Magnetic moments of Ca3Mn2InO8 (Pmm2)

The starting structure is that of Sr3Fe2TlO8 (Pmm2), with Fe replaced by Mn, Sr replaced by Ca, and Tl replaced by In.

VASP relaxed the atoms and the lattice in PBE+U, with PBE PAW potentials (O, Ca_pv, Mn_pv, In_d), a 520 eV cutoff, Gaussian smearing of 0.05 eV, U = 3.9 eV on Mn d and 6×2×6 k-points along the computed cell's own vectors. r2SCAN was run once at that geometry, with no U, from the same starting spins. The spins are collinear and spin–orbit coupling is left out, so no moment has an orbital part. An atom's moment is the part within a sphere round it, so the atoms' moments needn't add up to the cell's. In a test, such moments on V to Ni lay typically 0.2 to 0.4 μB from measured ordered moments. In a test, a search of spin orders like the one below ended with antiparallel spins for three in four known antiferromagnets, and with parallel ones for seven in eight ferromagnets.

Computing times, on virtual CPUs of a shared server
Method | k-points | Work | Runs | Total CPU time
PBE+U (VASP) | 6×2×6 | 1 cell of 14 atoms, relaxed | 9 | 4.1 h
r2SCAN (VASP) | 6×2×6 | 1 cell of 14 atoms, fixed geometry | 1 | 38 min
A total includes any relaxation, mostly from another method's geometry, and further runs for band edges, spin states, other properties or references, whose cells and meshes can differ.

In a metal, r2SCAN tends to overstate moments. The PBE+U formation energy is against the pure elements, each relaxed by the same method but with no U on Mn. It includes the fitted corrections of Wang et al. (2021) that the Materials Project uses: −0.687 eV for each O and −1.668 eV for each Mn. In a test on known compounds, such values lay typically 0.05 eV per atom from measured enthalpies, and over 0.18 in one case of ten. It doesn't show whether the crystal is stable against other compounds.

The crystal is orthorhombic, Pmm2 (No. 25), with a = 3.779 Å, b = 11.913 Å, c = 3.872 Å. These and the sites are of the conventional cell, and the computed one has 14 atoms.

Element | Site | Position | Spin moment in PBE+U (μB) | Spin moment in r2SCAN (μB)
O | 2h | 1/2, 0.3288, 0.0183 | −0.03 | 0.03
O | 2g | 0, 0.3364, 0.4983 | −0.04 | 0.02
O | 1b | 0, 1/2, 0.0045 | −0.07 | 0.00
O | 2g | 0, 0.1599, 0.9251 | −0.02 | 0.00
O | 1c | 1/2, 0, 0.4022 | 0.01 | 0.01
Ca | 2h | 1/2, 0.2011, 0.5313 | 0.01 | 0.01
Ca | 1d | 1/2, 1/2, 0.4576 | 0.02 | 0.01
Mn | 2g | 0, 0.3380, 0.9972 | 3.50 | 3.30
In | 1a | 0, 0, 0.1214 | 0.02 | 0.02

Property | Method and value
Net spin moment of the 14-atom cell | PBE+U gives 7.00 μB, r2SCAN gives 7.01 μB
Formation energy | PBE+U gives −2.518 eV/atom
Volume | PBE+U gives 12.45 Å³ per atom

In PBE+U the state given has parallel spins, and no gap or one of under 0.1 eV. Its spins started with sizes of 5 μB on Mn. The crystal was first relaxed from a start with parallel spins, and two other patterns of signs were then tried at that geometry. The first state is the one given. The nearest other had antiparallel spins that cancel, and lay 8 meV per atom of Mn above it. So small a difference leaves the true order open. The relaxation kept the symmetry of the atoms and their starting spins. Any distortions of under 0.02 Å were then averaged out.